Relaxed structures: Ag2ZnSiS4

Biaxial strain was applied to Ag2ZnSiS4 in the (001) plane. Positive strain is tensile. The atoms and the rest of the lattice relaxed, so that the only stress is the imposed one.

Ag2ZnSiS4 (I-4), relaxed in HSE06 (VASP):
{"group": "I-4", "cell": {"a": 5.714, "c": 10.303}, "sites": [["Ag", "2a", 0, 0, 0], ["Ag", "2d", 0, 0.5, 0.75], ["S", "8g", 0.2013, 0.731, 0.3681], ["Si", "2c", 0, 0.5, 0.25], ["Zn", "2b", 0, 0, 0.5]]}

Ag2ZnSiS4 (I-4), -1.5% biaxial strain in the (001) plane, relaxed in HSE06 (VASP):
{"group": "I-4", "cell": {"a": 5.628, "c": 10.515}, "sites": [["Ag", "2a", 0, 0, 0], ["Ag", "2d", 0, 0.5, 0.75], ["S", "8g", 0.2025, 0.7318, 0.3677], ["Si", "2c", 0, 0.5, 0.25], ["Zn", "2b", 0, 0, 0.5]]}

Ag2ZnSiS4 (I-4), -1.5% biaxial strain in the (001) plane, relaxed in PBEsol (VASP):
{"group": "I-4", "cell": {"a": 5.516, "c": 10.513}, "sites": [["Ag", "2a", 0, 0, 0], ["Ag", "2d", 0, 0.5, 0.75], ["S", "8g", 0.2097, 0.7351, 0.3689], ["Si", "2c", 0, 0.5, 0.25], ["Zn", "2b", 0, 0, 0.5]]}

Ag2ZnSiS4 (I-4), -1.5% biaxial strain in the (001) plane, relaxed in r2SCAN (VASP):
{"group": "I-4", "cell": {"a": 5.615, "c": 10.434}, "sites": [["Ag", "2a", 0, 0, 0], ["Ag", "2d", 0, 0.5, 0.75], ["S", "8g", 0.2034, 0.7333, 0.3685], ["Si", "2c", 0, 0.5, 0.25], ["Zn", "2b", 0, 0, 0.5]]}

Ag2ZnSiS4 (I-4), -3% biaxial strain in the (001) plane, relaxed in HSE06 (VASP):
{"group": "I-4", "cell": {"a": 5.542, "c": 10.73}, "sites": [["Ag", "2a", 0, 0, 0], ["Ag", "2d", 0, 0.5, 0.75], ["S", "8g", 0.2037, 0.7326, 0.3674], ["Si", "2c", 0, 0.5, 0.25], ["Zn", "2b", 0, 0, 0.5]]}

Ag2ZnSiS4 (I-4), -3% biaxial strain in the (001) plane, relaxed in PBEsol (VASP):
{"group": "I-4", "cell": {"a": 5.432, "c": 10.737}, "sites": [["Ag", "2a", 0, 0, 0], ["Ag", "2d", 0, 0.5, 0.75], ["S", "8g", 0.2105, 0.7356, 0.3687], ["Si", "2c", 0, 0.5, 0.25], ["Zn", "2b", 0, 0, 0.5]]}

Ag2ZnSiS4 (I-4), -3% biaxial strain in the (001) plane, relaxed in r2SCAN (VASP):
{"group": "I-4", "cell": {"a": 5.529, "c": 10.658}, "sites": [["Ag", "2a", 0, 0, 0], ["Ag", "2d", 0, 0.5, 0.75], ["S", "8g", 0.2044, 0.734, 0.3682], ["Si", "2c", 0, 0.5, 0.25], ["Zn", "2b", 0, 0, 0.5]]}

Ag2ZnSiS4 (I-4), -4.5% biaxial strain in the (001) plane, relaxed in HSE06 (VASP):
{"group": "I-4", "cell": {"a": 5.456, "c": 10.942}, "sites": [["Ag", "2a", 0, 0, 0], ["Ag", "2d", 0, 0.5, 0.75], ["S", "8g", 0.2048, 0.7333, 0.3671], ["Si", "2c", 0, 0.5, 0.25], ["Zn", "2b", 0, 0, 0.5]]}

Ag2ZnSiS4 (I-4), -4.5% biaxial strain in the (001) plane, relaxed in PBEsol (VASP):
{"group": "I-4", "cell": {"a": 5.348, "c": 10.959}, "sites": [["Ag", "2a", 0, 0, 0], ["Ag", "2d", 0, 0.5, 0.75], ["S", "8g", 0.2113, 0.7362, 0.3685], ["Si", "2c", 0, 0.5, 0.25], ["Zn", "2b", 0, 0, 0.5]]}

Ag2ZnSiS4 (I-4), -4.5% biaxial strain in the (001) plane, relaxed in r2SCAN (VASP):
{"group": "I-4", "cell": {"a": 5.444, "c": 10.878}, "sites": [["Ag", "2a", 0, 0, 0], ["Ag", "2d", 0, 0.5, 0.75], ["S", "8g", 0.2055, 0.7347, 0.3679], ["Si", "2c", 0, 0.5, 0.25], ["Zn", "2b", 0, 0, 0.5]]}

Ag2ZnSiS4 (I-4), -4.5% biaxial strain in the (001) plane, other dimensions held, relaxed in HSE06 (VASP):
{"group": "I-4", "cell": {"a": 5.456, "c": 10.305}, "sites": [["Ag", "2a", 0, 0, 0], ["Ag", "2d", 0, 0.5, 0.75], ["S", "8g", 0.2065, 0.7341, 0.3685], ["Si", "2c", 0, 0.5, 0.25], ["Zn", "2b", 0, 0, 0.5]]}

Ag2ZnSiS4 (I-4), -4.5% biaxial strain in the (001) plane, other dimensions held, relaxed in PBEsol (VASP):
{"group": "I-4", "cell": {"a": 5.348, "c": 10.287}, "sites": [["Ag", "2a", 0, 0, 0], ["Ag", "2d", 0, 0.5, 0.75], ["S", "8g", 0.2122, 0.7372, 0.3697], ["Si", "2c", 0, 0.5, 0.25], ["Zn", "2b", 0, 0, 0.5]]}

Ag2ZnSiS4 (I-4), -4.5% biaxial strain in the (001) plane, other dimensions held, relaxed in r2SCAN (VASP):
{"group": "I-4", "cell": {"a": 5.444, "c": 10.208}, "sites": [["Ag", "2a", 0, 0, 0], ["Ag", "2d", 0, 0.5, 0.75], ["S", "8g", 0.207, 0.7355, 0.3692], ["Si", "2c", 0, 0.5, 0.25], ["Zn", "2b", 0, 0, 0.5]]}
